Relaxed structures: GeBi4Te7

In GeBi4Te7, every Bi atom was replaced by Sc, Ga or Sb. Each began in the structure of GeBi4Te7, and the atoms and the lattice relaxed within its symmetry.

GeGa4Te7 (P-3m1), unstable to distortion according to a learned potential, relaxed in rVV10:
{"group": "P-3m1", "cell": {"a": 4.177, "c": 22.51}, "sites": [["Ga", "2d", "1/3", "2/3", 0.5832], ["Ga", "2d", "1/3", "2/3", 0.8338], ["Ge", "1a", 0, 0, 0], ["Te", "1b", 0, 0, 0.5], ["Te", "2c", 0, 0, 0.2281], ["Te", "2d", "1/3", "2/3", 0.0772], ["Te", "2d", "1/3", "2/3", 0.3533]]}

GeSb4Te7 (P-3m1), relaxed in rVV10:
{"group": "P-3m1", "cell": {"a": 4.377, "c": 24.016}, "sites": [["Ge", "1a", 0, 0, 0], ["Sb", "2d", "1/3", "2/3", 0.5842], ["Sb", "2d", "1/3", "2/3", 0.8434], ["Te", "1b", 0, 0, 0.5], ["Te", "2c", 0, 0, 0.2282], ["Te", "2d", "1/3", "2/3", 0.0715], ["Te", "2d", "1/3", "2/3", 0.344]]}
